Relaxed structures: Ti2Pd3

Films of Ti2Pd3 with (001) faces were cut to different thicknesses. Each has the bulk's composition, and bare surfaces. The in-plane lattice was held at the bulk's, and all atoms relaxed.

Ti2Pd3 (Cmcm), relaxed in PBE (VASP):
{"group": "Cmcm", "cell": {"a": 14.343, "b": 4.732, "c": 4.631}, "sites": [["Pd", "4c", 0, 0.2962, 0.75], ["Pd", "8g", 0.1948, 0.2841, 0.75], ["Ti", "8g", 0.1078, 0.2281, 0.25]]}

The (001) surface of Ti2Pd3 (Cmcm), 4.6 Å film, relaxed in PBE (VASP):
10
Lattice="7.5517 -0.0002 0 -1.4823 4.4935 0 0 0 15.3158" pbc="T T F"
Pd 3.795 2.498 6.507
Pd 1.533 4.243 6.507
Ti 5.658 0.621 6.582
Ti 1.152 1.626 6.582
Pd -1.112 3.37 6.7
Pd -0.371 1.123 8.616
Ti 4.917 2.868 8.734
Ti 0.411 3.873 8.734
Pd 4.536 0.251 8.809
Pd 2.274 1.996 8.809

The (001) surface of Ti2Pd3 (Cmcm), 6.9 Å film, relaxed in PBE (VASP):
15
Lattice="7.5517 -0.0002 0 -1.4823 4.4935 0 0 0 17.6316" pbc="T T F"
Ti 5.706 0.585 6.543
Ti 1.135 1.568 6.543
Pd 3.795 2.445 6.53
Pd 1.564 4.201 6.53
Pd -1.096 3.323 6.717
Pd 4.562 0.207 8.816
Pd -0.355 1.076 8.816
Pd 2.28 1.945 8.816
Ti 4.938 2.822 8.816
Ti 0.422 3.824 8.816
Pd -1.096 3.323 10.914
Ti 5.706 0.585 11.089
Ti 1.135 1.568 11.089
Pd 3.795 2.445 11.102
Pd 1.564 4.201 11.102

The (001) surface of Ti2Pd3 (Cmcm), 9.3 Å film, relaxed in PBE (VASP):
20
Lattice="7.5517 -0.0002 0 -1.4823 4.4935 0 0 0 19.9474" pbc="T T F"
Ti 5.652 0.719 6.548
Ti 1.099 1.709 6.548
Pd 3.756 2.578 6.528
Pd 1.517 4.331 6.528
Pd -1.151 3.489 6.685
Pd -0.447 1.356 8.731
Pd 4.482 0.419 8.821
Pd 2.217 2.163 8.821
Ti 4.911 3.01 8.8
Ti 0.331 3.99 8.8
Ti 5.738 0.503 11.148
Ti 1.158 1.484 11.148
Pd 3.852 2.33 11.127
Pd 1.587 4.074 11.127
Pd -1.035 3.137 11.217
Pd -0.331 1.004 13.263
Pd 4.552 0.163 13.419
Pd 2.314 1.915 13.419
Ti 4.97 2.785 13.399
Ti 0.418 3.774 13.399
